Relaxed structures: Ti2Pd

Shear strain was applied to Ti2Pd between [100] and [001]. The strain is the decrease of the right angle between them, in hundredths of a radian. Only the atoms relaxed in the strained cells.

Ti2Pd (I4/mmm), relaxed in r2SCAN (VASP):
{"group": "I4/mmm", "cell": {"a": 3.104, "c": 9.946}, "sites": [["Pd", "2a", 0, 0, 0], ["Ti", "4e", 0, 0, 0.3359]]}

Ti2Pd (I4/mmm), relaxed in BEEF-vdW (VASP):
{"group": "I4/mmm", "cell": {"a": 3.117, "c": 10.055}, "sites": [["Pd", "2a", 0, 0, 0], ["Ti", "4e", 0, 0, 0.3347]]}

Ti2Pd (I4/mmm), +0.75% shear strain between [100] and [001], relaxed in r2SCAN (VASP):
{"group": "C2/m", "cell": {"a": 10.397, "b": 3.104, "c": 3.104, "beta": 106.94}, "sites": [["Pd", "2a", 0, 0, 0], ["Ti", "4i", 0.164, 0.5, 0.6649]]}

Ti2Pd (I4/mmm), +0.75% shear strain between [100] and [001], relaxed in PBEsol (GPAW):
{"group": "C2/m", "cell": {"a": 10.248, "b": 3.087, "c": 3.087, "beta": 107.1}, "sites": [["Pd", "2a", 0, 0, 0], ["Ti", "4i", 0.1642, 0.5, 0.6649]]}

Ti2Pd (I4/mmm), +0.75% shear strain between [100] and [001], relaxed in BEEF-vdW (VASP):
{"group": "C2/m", "cell": {"a": 10.505, "b": 3.117, "c": 3.117, "beta": 106.83}, "sites": [["Pd", "2a", 0, 0, 0], ["Ti", "4i", 0.1653, 0.5, 0.6659]]}

Ti2Pd (I4/mmm), +1.5% shear strain between [100] and [001], relaxed in r2SCAN (VASP):
{"group": "C2/m", "cell": {"a": 10.375, "b": 3.104, "c": 3.104, "beta": 106.55}, "sites": [["Pd", "2a", 0, 0, 0], ["Ti", "4i", 0.1641, 0.5, 0.6658]]}

Ti2Pd (I4/mmm), +1.5% shear strain between [100] and [001], relaxed in PBEsol (GPAW):
{"group": "C2/m", "cell": {"a": 10.226, "b": 3.087, "c": 3.087, "beta": 106.71}, "sites": [["Pd", "2a", 0, 0, 0], ["Ti", "4i", 0.1643, 0.5, 0.6655]]}

Ti2Pd (I4/mmm), +1.5% shear strain between [100] and [001], relaxed in BEEF-vdW (VASP):
{"group": "C2/m", "cell": {"a": 10.483, "b": 3.117, "c": 3.117, "beta": 106.44}, "sites": [["Pd", "2a", 0, 0, 0], ["Ti", "4i", 0.1653, 0.5, 0.6666]]}

Ti2Pd (I4/mmm), +2.25% shear strain between [100] and [001], relaxed in r2SCAN (VASP):
{"group": "C2/m", "cell": {"a": 10.353, "b": 3.104, "c": 3.104, "beta": 106.15}, "sites": [["Pd", "2a", 0, 0, 0], ["Ti", "4i", 0.1641, 0.5, 0.6666]]}

Ti2Pd (I4/mmm), +2.25% shear strain between [100] and [001], relaxed in PBEsol (GPAW):
{"group": "C2/m", "cell": {"a": 10.204, "b": 3.087, "c": 3.087, "beta": 106.32}, "sites": [["Pd", "2a", 0, 0, 0], ["Ti", "4i", 0.1643, 0.5, 0.6662]]}

Ti2Pd (I4/mmm), +2.25% shear strain between [100] and [001], relaxed in BEEF-vdW (VASP):
{"group": "C2/m", "cell": {"a": 10.46, "b": 3.117, "c": 3.118, "beta": 106.05}, "sites": [["Pd", "2a", 0, 0, 0], ["Ti", "4i", 0.1653, 0.5, 0.6673]]}
